Relaxed structures: TbNiAl2

Films of TbNiAl2 with (001) faces were cut to different thicknesses. Each has the bulk's composition, and bare surfaces. The in-plane lattice was held at the bulk's, and all atoms relaxed.

TbNiAl2 (Cmcm), spin-polarized, relaxed in PBEsol:
{"group": "Cmcm", "cell": {"a": 4.038, "b": 9.979, "c": 6.833}, "sites": [["Al", "8f", 0, 0.3444, 0.554], ["Ni", "4c", 0, 0.2161, 0.25], ["Tb", "4c", 0, 0.0607, 0.75]]}

TbNiAl2 (Cmcm), spin-polarized, relaxed in r2SCAN:
{"group": "Cmcm", "cell": {"a": 4.043, "b": 10.254, "c": 6.844}, "sites": [["Al", "8f", 0, 0.3381, 0.5555], ["Ni", "4c", 0, 0.2159, 0.25], ["Tb", "4c", 0, 0.0579, 0.75]]}

The (001) surface of TbNiAl2 (Cmcm), 3.4 Å film, spin-polarized, relaxed in PBEsol:
4
Lattice="5.3818 -0.0039 0 -1.5119 3.744 0 0 0 15.6824" pbc="T T F"
Al 0.688 2.455 6.578
Ni 1.97 0.796 7.841
Tb 3.347 3.529 7.841
Al 0.688 2.455 9.104

The (001) surface of TbNiAl2 (Cmcm), 3.4 Å film, spin-polarized, relaxed in r2SCAN:
4
Lattice="5.5141 0.0475 0 -1.5133 3.7474 0 0 0 15.6824" pbc="T T F"
Al 0.738 2.477 6.593
Ni 2.01 0.812 7.841
Tb 3.461 3.577 7.841
Al 0.738 2.477 9.09

The (001) surface of TbNiAl2 (Cmcm), 6.8 Å film, spin-polarized, relaxed in PBEsol:
8
Lattice="5.3818 -0.0039 0 -1.5119 3.744 0 0 0 19.1059" pbc="T T F"
Al 0.661 2.444 6.626
Tb 3.317 3.517 7.708
Ni 1.998 0.807 7.806
Al 0.666 2.446 9.255
Al 3.204 1.294 9.851
Ni 1.872 2.933 11.3
Tb 0.553 0.223 11.398
Al 3.209 1.296 12.48

The (001) surface of TbNiAl2 (Cmcm), 10.3 Å film, spin-polarized, relaxed in PBEsol:
12
Lattice="5.3818 -0.0039 0 -1.5119 3.744 0 0 0 22.5294" pbc="T T F"
Al 0.645 2.438 6.614
Tb 3.291 3.506 7.733
Ni 1.988 0.803 7.832
Al 0.703 2.461 9.226
Al 3.225 1.302 9.908
Tb 0.572 0.231 11.265
Ni 1.899 2.944 11.265
Al 3.225 1.302 12.622
Al 0.703 2.461 13.303
Ni 1.988 0.803 14.698
Tb 3.291 3.506 14.796
Al 0.645 2.438 15.915
